Relaxed structures: HfTaNbN3

One point defect at a time was put into HfTaNbN3: Nb vacancy (site 2 of 2); Ta vacancy (site 2 of 2). The perfect cell has 48 atoms. Its lattice was held, and the atoms relaxed.

A neutral Nb vacancy (site 2 of 2) in HfTaNbN3 (P3m1), 48-atom cell, relaxed in r2SCAN:
{"group": "P3m1", "cell": {"a": 6.013, "c": 16.738}, "sites": [["Hf", "1c", "2/3", "1/3", 0.2498], ["Hf", "1c", "2/3", "1/3", 0.5833], ["Hf", "3d", 0.1686, 0.3372, 0.5779], ["Hf", "3d", 0.1686, 0.3373, 0.2556], ["N", "1a", 0, 0, 0.0007], ["N", "1a", 0, 0, 0.1661], ["N", "1a", 0, 0, 0.3377], ["N", "1a", 0, 0, 0.4955], ["N", "1a", 0, 0, 0.6664], ["N", "1a", 0, 0, 0.8338], ["N", "3d", 0.003, 0.5015, 0.6675], ["N", "3d", 0.0031, 0.5016, 0.165], ["N", "3d", 0.5, 0, 0.8338], ["N", "3d", 0.5001, 0.0003, 0.0007], ["N", "3d", 0.506, 0.012, 0.4985], ["N", "3d", 0.5061, 0.0123, 0.3344], ["Nb", "1b", "1/3", "2/3", 0.7482], ["Nb", "3d", 0.3318, 0.1659, 0.7479], ["Nb", "3d", 0.3465, 0.1733, 0.4167], ["Ta", "1b", "1/3", "2/3", 0.0851], ["Ta", "1c", "2/3", "1/3", 0.9165], ["Ta", "3d", 0.1665, 0.3331, 0.9165], ["Ta", "3d", 0.3316, 0.1658, 0.0854]]}

A neutral Nb vacancy (site 2 of 2) in HfTaNbN3 (P3m1), 48-atom cell, relaxed in PBEsol:
{"group": "P3m1", "cell": {"a": 5.991, "c": 16.569}, "sites": [["Hf", "1c", "2/3", "1/3", 0.2498], ["Hf", "1c", "2/3", "1/3", 0.5834], ["Hf", "3d", 0.1683, 0.3367, 0.5782], ["Hf", "3d", 0.1684, 0.3367, 0.2555], ["N", "1a", 0, 0, 0.0004], ["N", "1a", 0, 0, 0.1659], ["N", "1a", 0, 0, 0.3379], ["N", "1a", 0, 0, 0.4955], ["N", "1a", 0, 0, 0.6669], ["N", "1a", 0, 0, 0.8337], ["N", "3d", 0.0033, 0.5016, 0.6681], ["N", "3d", 0.0034, 0.5017, 0.1647], ["N", "3d", 0.5, 0.0001, 0.8337], ["N", "3d", 0.5002, 0.0003, 0.0004], ["N", "3d", 0.5055, 0.011, 0.4984], ["N", "3d", 0.5056, 0.0112, 0.3348], ["Nb", "1b", "1/3", "2/3", 0.7485], ["Nb", "3d", 0.332, 0.166, 0.7481], ["Nb", "3d", 0.345, 0.1725, 0.4168], ["Ta", "1b", "1/3", "2/3", 0.0847], ["Ta", "1c", "2/3", "1/3", 0.9163], ["Ta", "3d", 0.1665, 0.3331, 0.9163], ["Ta", "3d", 0.3319, 0.1659, 0.0852]]}

A neutral Ta vacancy (site 2 of 2) in HfTaNbN3 (P3m1), 48-atom cell, relaxed in r2SCAN:
{"group": "P3m1", "cell": {"a": 6.013, "c": 16.738}, "sites": [["Hf", "1c", "2/3", "1/3", 0.2501], ["Hf", "1c", "2/3", "1/3", 0.5834], ["Hf", "3d", 0.1667, 0.3334, 0.5835], ["Hf", "3d", 0.1679, 0.3357, 0.244], ["N", "1a", 0, 0, 0.0036], ["N", "1a", 0, 0, 0.1599], ["N", "1a", 0, 0, 0.3327], ["N", "1a", 0, 0, 0.4973], ["N", "1a", 0, 0, 0.6705], ["N", "1a", 0, 0, 0.8373], ["N", "3d", 0.0001, 0.5, 0.4971], ["N", "3d", 0.0035, 0.5017, 0.3334], ["N", "3d", 0.0042, 0.5021, 0.8362], ["N", "3d", 0.5002, 0.0003, 0.6705], ["N", "3d", 0.5057, 0.0115, 0.1625], ["N", "3d", 0.5081, 0.0162, 0.9991], ["Nb", "1b", "1/3", "2/3", 0.4149], ["Nb", "1b", "1/3", "2/3", 0.7515], ["Nb", "3d", 0.3322, 0.1661, 0.4152], ["Nb", "3d", 0.3327, 0.1664, 0.7517], ["Ta", "1c", "2/3", "1/3", 0.9163], ["Ta", "3d", 0.168, 0.336, 0.9217], ["Ta", "3d", 0.3499, 0.1749, 0.085]]}

A neutral Ta vacancy (site 2 of 2) in HfTaNbN3 (P3m1), 48-atom cell, relaxed in PBEsol:
{"group": "P3m1", "cell": {"a": 5.991, "c": 16.569}, "sites": [["Hf", "1c", "2/3", "1/3", 0.2501], ["Hf", "1c", "2/3", "1/3", 0.5837], ["Hf", "3d", 0.1667, 0.3333, 0.5837], ["Hf", "3d", 0.1679, 0.3357, 0.2441], ["N", "1a", 0, 0, 0.003], ["N", "1a", 0, 0, 0.1601], ["N", "1a", 0, 0, 0.333], ["N", "1a", 0, 0, 0.4972], ["N", "1a", 0, 0, 0.6708], ["N", "1a", 0, 0, 0.8373], ["N", "3d", 0, 0.5, 0.497], ["N", "3d", 0.0037, 0.5018, 0.3338], ["N", "3d", 0.0047, 0.5023, 0.8361], ["N", "3d", 0.5002, 0.0005, 0.6707], ["N", "3d", 0.5052, 0.0104, 0.1626], ["N", "3d", 0.5074, 0.0148, 0.9987], ["Nb", "1b", "1/3", "2/3", 0.4152], ["Nb", "1b", "1/3", "2/3", 0.7514], ["Nb", "3d", 0.3323, 0.1662, 0.4154], ["Nb", "3d", 0.3327, 0.1664, 0.7517], ["Ta", "1c", "2/3", "1/3", 0.9158], ["Ta", "3d", 0.168, 0.336, 0.9214], ["Ta", "3d", 0.3476, 0.1738, 0.0847]]}
